Relaxed structures: MgCdPbHgSe4

Hydrostatic pressure was applied to MgCdPbHgSe4. The atoms and the lattice relaxed at each pressure.

MgCdPbHgSe4 (I-4), relaxed in HSE06 (VASP):
{"group": "I-4", "cell": {"a": 6.281, "c": 12.539}, "sites": [["Cd", "2c", 0, 0.5, 0.25], ["Hg", "2b", 0, 0, 0.5], ["Mg", "2a", 0, 0, 0], ["Pb", "2d", 0, 0.5, 0.75], ["Se", "8g", 0.2236, 0.7381, 0.1142]]}

MgCdPbHgSe4 (I-4), relaxed in vdW-DF2 (VASP):
{"group": "I-4", "cell": {"a": 6.502, "c": 12.926}, "sites": [["Cd", "2c", 0, 0.5, 0.25], ["Hg", "2b", 0, 0, 0.5], ["Mg", "2a", 0, 0, 0], ["Pb", "2d", 0, 0.5, 0.75], ["Se", "8g", 0.2188, 0.746, 0.1148]]}

MgCdPbHgSe4 (I-4), at 1.5 GPa, relaxed in HSE06 (VASP):
{"group": "I-4", "cell": {"a": 6.216, "c": 12.405}, "sites": [["Cd", "2c", 0, 0.5, 0.25], ["Hg", "2b", 0, 0, 0.5], ["Mg", "2a", 0, 0, 0], ["Pb", "2d", 0, 0.5, 0.75], ["Se", "8g", 0.2231, 0.7382, 0.1139]]}

MgCdPbHgSe4 (I-4), at 1.5 GPa, relaxed in PBEsol (GPAW):
{"group": "I-4", "cell": {"a": 6.181, "c": 12.26}, "sites": [["Cd", "2c", 0, 0.5, 0.25], ["Hg", "2b", 0, 0, 0.5], ["Mg", "2a", 0, 0, 0], ["Pb", "2d", 0, 0.5, 0.75], ["Se", "8g", 0.2233, 0.7369, 0.1148]]}

MgCdPbHgSe4 (I-4), at 1.5 GPa, relaxed in r2SCAN (VASP):
{"group": "I-4", "cell": {"a": 6.224, "c": 12.353}, "sites": [["Cd", "2c", 0, 0.5, 0.25], ["Hg", "2b", 0, 0, 0.5], ["Mg", "2a", 0, 0, 0], ["Pb", "2d", 0, 0.5, 0.75], ["Se", "8g", 0.2218, 0.7387, 0.1139]]}

MgCdPbHgSe4 (I-4), at 1.5 GPa, relaxed in vdW-DF2 (VASP):
{"group": "I-4", "cell": {"a": 6.416, "c": 12.75}, "sites": [["Cd", "2c", 0, 0.5, 0.25], ["Hg", "2b", 0, 0, 0.5], ["Mg", "2a", 0, 0, 0], ["Pb", "2d", 0, 0.5, 0.75], ["Se", "8g", 0.2185, 0.7455, 0.1144]]}

MgCdPbHgSe4 (I-4), at 3 GPa, relaxed in HSE06 (VASP):
{"group": "I-4", "cell": {"a": 6.162, "c": 12.282}, "sites": [["Cd", "2c", 0, 0.5, 0.25], ["Hg", "2b", 0, 0, 0.5], ["Mg", "2a", 0, 0, 0], ["Pb", "2d", 0, 0.5, 0.75], ["Se", "8g", 0.2226, 0.7383, 0.1137]]}

MgCdPbHgSe4 (I-4), at 3 GPa, relaxed in PBEsol (GPAW):
{"group": "I-4", "cell": {"a": 6.131, "c": 12.125}, "sites": [["Cd", "2c", 0, 0.5, 0.25], ["Hg", "2b", 0, 0, 0.5], ["Mg", "2a", 0, 0, 0], ["Pb", "2d", 0, 0.5, 0.75], ["Se", "8g", 0.2228, 0.7371, 0.1145]]}

MgCdPbHgSe4 (I-4), at 3 GPa, relaxed in r2SCAN (VASP):
{"group": "I-4", "cell": {"a": 6.17, "c": 12.227}, "sites": [["Cd", "2c", 0, 0.5, 0.25], ["Hg", "2b", 0, 0, 0.5], ["Mg", "2a", 0, 0, 0], ["Pb", "2d", 0, 0.5, 0.75], ["Se", "8g", 0.2214, 0.7388, 0.1136]]}

MgCdPbHgSe4 (I-4), at 3 GPa, relaxed in vdW-DF2 (VASP):
{"group": "I-4", "cell": {"a": 6.344, "c": 12.601}, "sites": [["Cd", "2c", 0, 0.5, 0.25], ["Hg", "2b", 0, 0, 0.5], ["Mg", "2a", 0, 0, 0], ["Pb", "2d", 0, 0.5, 0.75], ["Se", "8g", 0.2182, 0.7452, 0.1141]]}

MgCdPbHgSe4 (I-4), at 4.5 GPa, relaxed in HSE06 (VASP):
{"group": "I-4", "cell": {"a": 6.113, "c": 12.174}, "sites": [["Cd", "2c", 0, 0.5, 0.25], ["Hg", "2b", 0, 0, 0.5], ["Mg", "2a", 0, 0, 0], ["Pb", "2d", 0, 0.5, 0.75], ["Se", "8g", 0.2221, 0.7384, 0.1135]]}

MgCdPbHgSe4 (I-4), at 4.5 GPa, relaxed in PBEsol (GPAW):
{"group": "I-4", "cell": {"a": 6.091, "c": 11.986}, "sites": [["Cd", "2c", 0, 0.5, 0.25], ["Hg", "2b", 0, 0, 0.5], ["Mg", "2a", 0, 0, 0], ["Pb", "2d", 0, 0.5, 0.75], ["Se", "8g", 0.2223, 0.7373, 0.1142]]}

MgCdPbHgSe4 (I-4), at 4.5 GPa, relaxed in r2SCAN (VASP):
{"group": "I-4", "cell": {"a": 6.127, "c": 12.1}, "sites": [["Cd", "2c", 0, 0.5, 0.25], ["Hg", "2b", 0, 0, 0.5], ["Mg", "2a", 0, 0, 0], ["Pb", "2d", 0, 0.5, 0.75], ["Se", "8g", 0.221, 0.7389, 0.1134]]}

MgCdPbHgSe4 (I-4), at 4.5 GPa, relaxed in vdW-DF2 (VASP):
{"group": "I-4", "cell": {"a": 6.286, "c": 12.461}, "sites": [["Cd", "2c", 0, 0.5, 0.25], ["Hg", "2b", 0, 0, 0.5], ["Mg", "2a", 0, 0, 0], ["Pb", "2d", 0, 0.5, 0.75], ["Se", "8g", 0.2179, 0.7449, 0.1138]]}

MgCdPbHgSe4 (I-4), at 6 GPa, relaxed in HSE06 (VASP):
{"group": "I-4", "cell": {"a": 6.068, "c": 12.076}, "sites": [["Cd", "2c", 0, 0.5, 0.25], ["Hg", "2b", 0, 0, 0.5], ["Mg", "2a", 0, 0, 0], ["Pb", "2d", 0, 0.5, 0.75], ["Se", "8g", 0.2217, 0.7386, 0.1133]]}

MgCdPbHgSe4 (I-4), at 6 GPa, relaxed in PBEsol (GPAW):
{"group": "I-4", "cell": {"a": 6.064, "c": 11.825}, "sites": [["Cd", "2c", 0, 0.5, 0.25], ["Hg", "2b", 0, 0, 0.5], ["Mg", "2a", 0, 0, 0], ["Pb", "2d", 0, 0.5, 0.75], ["Se", "8g", 0.2219, 0.7375, 0.1139]]}

MgCdPbHgSe4 (I-4), at 6 GPa, relaxed in r2SCAN (VASP):
{"group": "I-4", "cell": {"a": 6.124, "c": 11.835}, "sites": [["Cd", "2c", 0, 0.5, 0.25], ["Hg", "2b", 0, 0, 0.5], ["Mg", "2a", 0, 0, 0], ["Pb", "2d", 0, 0.5, 0.75], ["Se", "8g", 0.2209, 0.7389, 0.1129]]}

MgCdPbHgSe4 (I-4), at 6 GPa, relaxed in vdW-DF2 (VASP):
{"group": "I-4", "cell": {"a": 6.24, "c": 12.313}, "sites": [["Cd", "2c", 0, 0.5, 0.25], ["Hg", "2b", 0, 0, 0.5], ["Mg", "2a", 0, 0, 0], ["Pb", "2d", 0, 0.5, 0.75], ["Se", "8g", 0.2177, 0.7447, 0.1135]]}
